Relaxed structures: SiC

The amount of Al in SiC was varied, by putting it in place of one Si atom (site 8 of 8) in cells of 48 and 16 atoms. In each cell the atoms and the lattice relaxed.

Al substituting for Si (site 8 of 8) in SiC (R3m), 4.17% Al, relaxed in PBEsol (Quantum ESPRESSO):
48
Lattice="4.6271 -2.6714 0.0003 -0.0004 5.3422 -0.0002 -1.5414 0.8899 20.1972" pbc="T T T"
Si 4.627 -2.671 0
Si 3.084 0 0
Si 1.542 2.671 0.003
C -0.001 0 1.897
C 3.084 0 1.897
C 1.541 2.671 1.899
Si 3.084 -1.781 2.518
Si 1.542 0.89 2.518
Si -0.001 3.562 2.518
C 3.085 -1.781 4.407
C 1.542 0.89 4.407
C -0.001 3.562 4.408
Si 1.543 -0.89 5.033
Si 0 1.78 5.033
Si 3.084 1.781 5.033
C 1.544 -0.89 6.92
C 0 1.779 6.92
C 3.083 1.781 6.92
Si 3.087 0.001 7.554
Si 1.54 2.672 7.554
Si 0 5.339 7.554
C 3.092 0.003 9.442
C 1.537 2.674 9.442
C 0.001 5.335 9.442
Si 1.551 -0.886 10.089
Si 0.001 1.772 10.089
Si 3.077 1.785 10.089
C 1.614 -0.851 11.949
C 0.001 1.699 11.948
C 3.016 1.82 11.949
Si 3.086 -1.782 12.623
Si 1.543 0.89 12.622
Al 0 3.561 12.639
C 3.086 -1.782 14.524
C 1.544 0.889 14.524
C 0.001 3.561 14.613
Si 3.091 0.002 15.162
Si 1.539 2.673 15.162
Si 0.001 5.336 15.162
C 0.001 0.008 17.063
C 3.078 -0.005 17.063
C 1.55 2.666 17.063
Si 0.001 1.783 17.679
Si 3.088 1.778 17.679
Si 1.54 4.45 17.679
C 0 1.782 19.574
C 3.087 1.779 19.574
C 1.541 4.45 19.574

Al substituting for Si (site 8 of 8) in SiC (R3m), 12.5% Al, relaxed in PBEsol (Quantum ESPRESSO):
16
Lattice="-3.0827 0 0 1.5414 -2.6697 0 1.5414 0.8899 20.4873" pbc="T T T"
Si 0 0 0.038
C 0 0 1.933
Si 0 -1.78 2.558
C 0 -1.78 4.446
Si -1.541 -0.89 5.073
C -1.541 -0.89 6.96
Si 0 0 7.594
C 0 0 9.484
Si -1.541 -0.89 10.135
C 1.541 -0.89 11.981
Al 0 -1.78 12.889
C 0 -1.78 14.87
Si 0 0 15.475
C 0 0 17.38
Si 1.541 -0.89 18.002
C 1.541 -0.89 19.896
